Relaxed structures: Ba3NiO4

In Ba3NiO4, one Ni atom in 4 was replaced by Na, W or Ir. All runs used one cell of 32 atoms, in which the atoms and the lattice relaxed.

Ba3NiO4 (R-3c), spin-polarized, relaxed in r2SCANh:
{"group": "R-3c", "cell": {"a": 7.832, "c": 16.63}, "sites": [["Ba", "18e", 0, 0.4154, 0.25], ["Ni", "6a", 0, 0, 0.25], ["O", "6b", 0, 0, 0], ["O", "18e", 0, 0.2329, 0.75]]}

Na substituting for Ni in Ba3NiO4 (R-3c), 1 in 4, spin-polarized, relaxed in PBEsol:
{"group": "R32", "cell": {"a": 7.839, "c": 32.659}, "sites": [["Ba", "9d", 0, 0.5936, 0], ["Ba", "9e", 0, 0.5835, 0.5], ["Ba", "18f", 0.0061, 0.4151, 0.2512], ["Na", "3a", 0, 0, 0], ["Ni", "3b", 0, 0, 0.5], ["Ni", "6c", 0, 0, 0.2484], ["O", "6c", 0, 0, 0.125], ["O", "6c", 0, 0, 0.3818], ["O", "9d", 0, 0.2724, 0], ["O", "9e", 0, 0.2295, 0.5], ["O", "18f", 0.0005, 0.7713, 0.2487]]}

Na substituting for Ni in Ba3NiO4 (R-3c), 1 in 4, spin-polarized, relaxed in r2SCAN:
{"group": "R32", "cell": {"a": 7.922, "c": 33.022}, "sites": [["Ba", "9d", 0, 0.5825, 0], ["Ba", "9e", 0, 0.5931, 0.5], ["Ba", "18f", 0.0056, 0.4158, 0.7513], ["Na", "3b", 0, 0, 0.5], ["Ni", "3a", 0, 0, 0], ["Ni", "6c", 0, 0, 0.2511], ["O", "6c", 0, 0, 0.1184], ["O", "6c", 0, 0, 0.375], ["O", "9d", 0, 0.2273, 0], ["O", "9e", 0, 0.2702, 0.5], ["O", "18f", 0.0007, 0.7735, 0.7485]]}

W substituting for Ni in Ba3NiO4 (R-3c), 1 in 4, spin-polarized, relaxed in PBEsol:
{"group": "R32", "cell": {"a": 7.796, "c": 33.118}, "sites": [["Ba", "9d", 0, 0.5691, 0], ["Ba", "9e", 0, 0.5887, 0.5], ["Ba", "18f", 0.0017, 0.4131, 0.2465], ["Ni", "3b", 0, 0, 0.5], ["Ni", "6c", 0, 0, 0.2523], ["O", "6c", 0, 0, 0.1266], ["O", "6c", 0, 0, 0.3718], ["O", "9d", 0, 0.2322, 0], ["O", "9e", 0, 0.2371, 0.5], ["O", "18f", 0.0046, 0.7651, 0.7481], ["W", "3a", 0, 0, 0]]}

W substituting for Ni in Ba3NiO4 (R-3c), 1 in 4, spin-polarized, relaxed in r2SCAN (doubtful):
{"group": "R32", "cell": {"a": 7.88, "c": 33.56}, "sites": [["Ba", "9d", 0, 0.5705, 0], ["Ba", "9e", 0, 0.5875, 0.5], ["Ba", "18f", 0.0002, 0.4163, 0.2475], ["Ni", "3b", 0, 0, 0.5], ["Ni", "6c", 0, 0, 0.2485], ["O", "6c", 0, 0, 0.1266], ["O", "6c", 0, 0, 0.3722], ["O", "9d", 0, 0.2343, 0], ["O", "9e", 0, 0.2349, 0.5], ["O", "18f", 0.0015, 0.7673, 0.7486], ["W", "3a", 0, 0, 0]]}

Ir substituting for Ni in Ba3NiO4 (R-3c), 1 in 4, spin-polarized, relaxed in PBEsol:
{"group": "R32", "cell": {"a": 7.775, "c": 32.942}, "sites": [["Ba", "9d", 0, 0.5864, 0], ["Ba", "9e", 0, 0.5772, 0.5], ["Ba", "18f", 0.0013, 0.4157, 0.2511], ["Ir", "3b", 0, 0, 0.5], ["Ni", "3a", 0, 0, 0], ["Ni", "6c", 0, 0, 0.249], ["O", "6c", 0, 0, 0.1268], ["O", "6c", 0, 0, 0.3743], ["O", "9d", 0, 0.2345, 0], ["O", "9e", 0, 0.242, 0.5], ["O", "18f", 0.0004, 0.7655, 0.2494]]}

Ir substituting for Ni in Ba3NiO4 (R-3c), 1 in 4, spin-polarized, relaxed in r2SCAN (doubtful):
{"group": "R32", "cell": {"a": 7.861, "c": 33.355}, "sites": [["Ba", "9d", 0, 0.5803, 0], ["Ba", "9e", 0, 0.5844, 0.5], ["Ba", "18f", 0.0014, 0.4176, 0.7506], ["Ir", "3a", 0, 0, 0], ["Ni", "3b", 0, 0, 0.5], ["Ni", "6c", 0, 0, 0.2526], ["O", "6c", 0, 0, 0.1264], ["O", "6c", 0, 0, 0.3745], ["O", "9d", 0, 0.2452, 0], ["O", "9e", 0, 0.2311, 0.5], ["O", "18f", 0.0015, 0.7688, 0.2495]]}
